Relaxed structures: TaSiC2

In TaSiC2, one C atom in 18 (site 4 of 6) was replaced by N, P or As. All runs used one cell of 36 atoms, in which the atoms and the lattice relaxed.

N substituting for C (site 4 of 6) in TaSiC2 (P3m1), 1 in 18, relaxed in PBE (VASP):
{"group": "P31m", "cell": {"a": 5.543, "c": 16.739}, "sites": [["C", "1a", 0, 0, 0.4667], ["C", "2b", "1/3", "2/3", 0.4677], ["C", "2b", "1/3", "2/3", 0.7997], ["C", "3c", 0, 0.3286, 0.6156], ["C", "3c", 0, 0.3332, 0.1328], ["C", "3c", 0, 0.6663, 0.2824], ["C", "3c", 0, 0.6697, 0.9481], ["N", "1a", 0, 0, 0.8037], ["Si", "3c", 0, 0.3326, 0.4983], ["Si", "3c", 0, 0.6652, 0.834], ["Si", "3c", 0, 0.6665, 0.1662], ["Ta", "1a", 0, 0, 0.3358], ["Ta", "1a", 0, 0, 0.6717], ["Ta", "2b", "1/3", "2/3", 0.3361], ["Ta", "2b", "1/3", "2/3", 0.6682], ["Ta", "3c", 0, 0.3355, 0.0026]]}

P substituting for C (site 4 of 6) in TaSiC2 (P3m1), 1 in 18, relaxed in PBE (VASP):
{"group": "P31m", "cell": {"a": 5.609, "c": 16.81}, "sites": [["C", "1a", 0, 0, 0.4749], ["C", "2b", "1/3", "2/3", 0.463], ["C", "2b", "1/3", "2/3", 0.8021], ["C", "3c", 0, 0.3339, 0.1349], ["C", "3c", 0, 0.361, 0.6112], ["C", "3c", 0, 0.6597, 0.9535], ["C", "3c", 0, 0.6723, 0.2838], ["P", "1a", 0, 0, 0.7867], ["Si", "3c", 0, 0.3434, 0.4962], ["Si", "3c", 0, 0.6295, 0.8405], ["Si", "3c", 0, 0.6677, 0.1683], ["Ta", "1a", 0, 0, 0.3396], ["Ta", "1a", 0, 0, 0.6382], ["Ta", "2b", "1/3", "2/3", 0.3338], ["Ta", "2b", "1/3", "2/3", 0.6709], ["Ta", "3c", 0, 0.3269, 0.0057]]}

As substituting for C (site 4 of 6) in TaSiC2 (P3m1), 1 in 18, relaxed in PBE (VASP):
{"group": "P31m", "cell": {"a": 5.625, "c": 16.802}, "sites": [["As", "1a", 0, 0, 0.782], ["C", "1a", 0, 0, 0.4781], ["C", "2b", "1/3", "2/3", 0.4628], ["C", "2b", "1/3", "2/3", 0.8031], ["C", "3c", 0, 0.3341, 0.1353], ["C", "3c", 0, 0.368, 0.6109], ["C", "3c", 0, 0.6591, 0.9545], ["C", "3c", 0, 0.6742, 0.2842], ["Si", "3c", 0, 0.3483, 0.4959], ["Si", "3c", 0, 0.6214, 0.8419], ["Si", "3c", 0, 0.668, 0.1688], ["Ta", "1a", 0, 0, 0.3415], ["Ta", "1a", 0, 0, 0.6251], ["Ta", "2b", "1/3", "2/3", 0.3333], ["Ta", "2b", "1/3", "2/3", 0.6713], ["Ta", "3c", 0, 0.3263, 0.0062]]}
